Relaxed structures: Pd4Au2Ag

One point defect at a time was put into Pd4Au2Ag: Au vacancy (next to 2 Ag, 2 Au and 8 Pd); Au vacancy (next to 3 Ag, 1 Au and 8 Pd). The perfect cell has 28 atoms. Its lattice was held, and the atoms relaxed.

Pd4Au2Ag (P1), relaxed in r2SCAN:
28
Lattice="-3.2696 -6.1042 -0.0293 -4.9028 -0.0009 7.4433 -6.5224 6.1128 -0.0129" pbc="T T T"
Pd -3.27 -6.1 -0.027
Pd -4.897 0.008 -0.019
Pd -7.316 -1.284 0.497
Pd -2.42 -1.289 0.518
Pd -4.879 -2.577 1.033
Pd -6.506 3.532 1.041
Pd -8.975 2.24 1.572
Pd -4.079 2.236 1.593
Au -4.893 -5.179 2.108
Au -6.519 0.929 2.116
Ag -8.971 -0.411 2.606
Ag -4.075 -0.415 2.628
Ag -6.512 -1.744 3.166
Ag -8.138 4.365 3.174
Pd -8.975 -3.052 3.684
Pd -10.601 3.056 3.692
Pd -6.53 -4.34 4.222
Pd -8.157 1.768 4.23
Pd -10.612 0.469 4.752
Pd -5.716 0.465 4.773
Au -8.176 -0.851 5.286
Au -9.803 5.258 5.294
Pd -10.599 -2.144 5.816
Pd -5.703 -2.149 5.837
Au -8.155 -3.464 6.351
Au -9.782 2.645 6.359
Au -12.246 1.334 6.889
Au -7.35 1.329 6.91

Pd4Au2Ag (P1), relaxed in PBEsol:
28
Lattice="-3.2396 -6.0445 -0.0298 -4.8572 -0.0004 7.3762 -6.4597 6.0515 -0.0111" pbc="T T T"
Pd -9.699 0.007 -0.039
Pd -4.849 0.004 -0.018
Pd -7.248 -1.276 0.492
Pd -2.399 -1.28 0.513
Pd -4.836 -2.553 1.024
Pd -6.446 3.495 1.034
Pd -8.892 2.215 1.558
Pd -4.043 2.212 1.579
Au -4.849 -5.133 2.087
Au -6.459 0.915 2.096
Ag -8.886 -0.408 2.585
Ag -4.036 -0.411 2.606
Ag -6.452 -1.724 3.137
Ag -8.062 4.324 3.146
Pd -10.501 3.024 3.659
Pd -5.652 3.021 3.68
Pd -6.469 -4.292 4.182
Pd -8.079 1.756 4.192
Pd -10.51 0.466 4.712
Pd -5.66 0.462 4.732
Au -8.096 -0.841 5.237
Au -9.706 5.207 5.247
Pd -10.499 -2.122 5.764
Pd -5.65 -2.126 5.785
Au -8.08 -3.43 6.294
Au -9.69 2.618 6.303
Au -12.131 1.32 6.827
Au -7.281 1.316 6.848

A neutral Au vacancy (next to 2 Ag, 2 Au and 8 Pd) in Pd4Au2Ag (P1), 28-atom cell, relaxed in r2SCAN:
27
Lattice="-3.2696 -6.1042 -0.0293 -4.9028 -0.0009 7.4433 -6.5224 6.1128 -0.0129" pbc="T T T"
Pd -4.901 0.019 -0.017
Pd -7.329 -1.274 0.457
Pd -2.413 -1.283 0.533
Pd -4.875 -2.567 1.04
Pd -6.509 3.526 1.027
Pd -8.97 2.232 1.567
Pd -4.083 2.236 1.585
Au -4.902 -5.195 2.111
Au -6.52 0.92 2.111
Ag -8.987 -0.422 2.603
Ag -4.065 -0.43 2.702
Ag -6.517 -1.744 3.162
Ag -8.182 4.373 3.232
Pd -10.609 3.041 3.695
Pd -5.72 3.044 3.72
Pd -6.53 -4.354 4.228
Pd -8.164 1.774 4.238
Pd -10.627 0.464 4.768
Pd -5.685 0.456 4.788
Au -8.168 -0.852 5.293
Pd -10.607 -2.121 5.823
Pd -5.66 -2.125 5.819
Au -9.782 2.729 6.324
Au -8.136 -3.47 6.352
Au -12.254 1.285 6.838
Au -7.35 1.343 6.908
Pd -11.398 6.09 7.389

A neutral Au vacancy (next to 2 Ag, 2 Au and 8 Pd) in Pd4Au2Ag (P1), 28-atom cell, relaxed in PBEsol:
27
Lattice="-3.2396 -6.0445 -0.0298 -4.8572 -0.0004 7.3762 -6.4597 6.0515 -0.0111" pbc="T T T"
Pd -4.854 0.014 -0.018
Pd -7.261 -1.267 0.454
Pd -2.392 -1.274 0.525
Pd -4.832 -2.542 1.031
Pd -6.449 3.49 1.021
Pd -8.887 2.208 1.554
Pd -4.046 2.211 1.572
Au -4.855 -5.145 2.09
Au -6.459 0.906 2.092
Ag -8.901 -0.418 2.581
Ag -4.027 -0.425 2.676
Ag -6.456 -1.725 3.135
Ag -8.103 4.334 3.202
Pd -10.508 3.013 3.665
Pd -5.666 3.014 3.687
Pd -6.468 -4.309 4.19
Pd -8.085 1.761 4.198
Pd -10.525 0.461 4.726
Pd -5.627 0.452 4.746
Au -8.089 -0.841 5.243
Pd -10.512 -2.098 5.77
Pd -5.608 -2.104 5.769
Au -8.063 -3.435 6.294
Au -9.692 2.693 6.271
Au -12.138 1.273 6.78
Au -7.28 1.329 6.845
Pd -11.29 6.028 7.325

A neutral Au vacancy (next to 3 Ag, 1 Au and 8 Pd) in Pd4Au2Ag (P1), 28-atom cell, relaxed in r2SCAN:
27
Lattice="-3.2696 -6.1042 -0.0293 -4.9028 -0.0009 7.4433 -6.5224 6.1128 -0.0129" pbc="T T T"
Pd -9.78 0.014 -0.025
Pd -4.906 0.003 -0.015
Pd -7.309 -1.3 0.49
Pd -2.427 -1.289 0.528
Pd -4.885 -2.569 1.033
Pd -6.502 3.5 1.067
Pd -8.941 2.242 1.594
Pd -4.12 2.216 1.595
Au -4.893 -5.169 2.11
Ag -8.909 -0.381 2.584
Ag -4.146 -0.369 2.618
Ag -6.522 -1.721 3.145
Ag -8.129 4.389 3.171
Pd -4.075 -3.034 3.699
Pd -5.727 2.989 3.666
Pd -6.537 -4.336 4.225
Pd -8.135 1.767 4.198
Pd -10.606 0.486 4.756
Pd -5.734 0.471 4.758
Au -8.175 -0.862 5.26
Au -9.804 5.276 5.295
Pd -10.594 -2.153 5.801
Pd -5.704 -2.153 5.847
Au -8.144 -3.475 6.356
Au -9.79 2.639 6.362
Au -7.356 1.323 6.904
Au -12.218 1.31 6.992

A neutral Au vacancy (next to 3 Ag, 1 Au and 8 Pd) in Pd4Au2Ag (P1), 28-atom cell, relaxed in PBEsol:
27
Lattice="-3.2396 -6.0445 -0.0298 -4.8572 -0.0004 7.3762 -6.4597 6.0515 -0.0111" pbc="T T T"
Pd -9.688 0.007 -0.025
Pd -4.861 0.001 -0.011
Pd -7.242 -1.288 0.487
Pd -2.405 -1.281 0.521
Pd -4.842 -2.546 1.024
Pd -6.443 3.465 1.058
Pd -8.859 2.215 1.58
Pd -4.083 2.192 1.581
Au -4.849 -5.124 2.089
Ag -8.829 -0.38 2.564
Ag -4.101 -0.369 2.597
Ag -6.461 -1.699 3.117
Ag -8.053 4.346 3.144
Pd -5.671 2.963 3.636
Pd -4.038 -3.007 3.665
Pd -6.476 -4.287 4.184
Pd -8.056 1.753 4.161
Pd -10.504 0.481 4.716
Pd -5.676 0.469 4.715
Au -8.095 -0.851 5.214
Au -9.707 5.225 5.247
Pd -10.494 -2.13 5.751
Pd -5.65 -2.131 5.792
Au -8.07 -3.442 6.299
Au -9.697 2.613 6.306
Au -7.287 1.309 6.843
Au -12.105 1.299 6.923
